Crystal record: MgLuCu3Ag (R3m)

This crystal was built from MgScCu4 (F-43m) by replacing 25% of the Cu by Ag in an ordered pattern, then replacing Sc by Lu.

Structure relaxed by r2SCAN in our DFT code. Relaxed separately: the hybrid HSE06 (our DFT code), PBEsol (our DFT code) and the machine-learned potential PET-OMAD-S.

Computing times, on virtual CPUs of a shared AMD EPYC server
Method | k-points | One run
r2SCAN (our DFT code) | 9×9×9 | 1.7 min on 1 CPU
r2SCAN (VASP) | 9×9×9 | not given
PBEsol (our DFT code) | 9×9×9 | 76 s on 1 CPU
r2SCAN-L (VASP) | 9×9×9 | not given
r2SCAN+SOC (our DFT code) | 9×9×9 | 1.7 min on 2 CPUs
HSE12s (our DFT code) | 7×7×7 | 66 s on 6 CPUs
HSE06 (our DFT code) | 7×7×7 | 64 s on 6 CPUs
PET-OMAD-S | n/a | under 1 s on 1 CPU
One run is the wall time to compute the 6-atom cell from scratch, at fixed geometry with those k-points, plus any analysis of its bands, orbitals and charges, which differs between methods.

HSE06 tends to make a metal's bands too wide and its moments too large, so a GGA is often nearer to measurement. The density of states is a broadened average over interpolated bands, and can be 20% or more from the value at the Fermi level itself.

The crystal is trigonal (R3m). Its primitive cell in POSCAR format:
MgLuCu3Ag
1.0
0 4.4063 -2.544
-0.0471 4.4729 2.6594
4.1543 2.9375 0
Mg Lu Ag Cu
1 1 1 3
Direct
0.7539 0.7382 0.7539
0.9964 0.0107 0.9964
0.376 0.872 0.376
0.3751 0.3764 0.8734
0.3751 0.3764 0.3751
0.8734 0.3764 0.3751

Formation energy (eV/atom): r2SCAN gives −0.195, HSE06 gives −0.202, PBEsol gives −0.208, PET-OMAD-S gives −0.188
Volume per atom (Å³): r2SCAN gives 16.05, HSE06 gives 16.69, PBEsol gives 15.75, PET-OMAD-S gives 15.83
Bulk modulus (GPa): PBEsol gives 107, PET-OMAD-S gives 99
Density of states at E_F (states/eV per atom): r2SCAN gives 0.47, HSE06 gives 0.41, PBEsol gives 0.51
Shear modulus (GPa): PBEsol gives 49, PET-OMAD-S gives 44
Debye temperature from elasticity (K): PBEsol gives 314, PET-OMAD-S gives 300
Highest phonon at Γ (cm⁻¹): r2SCAN gives 270, HSE06 gives 252, PBEsol gives 280, PET-OMAD-S gives 273

It has no band gap in r2SCAN. It has none in HSE12s or HSE06 either.

At 0 K, r2SCAN finds no imaginary vibration at the zone centre.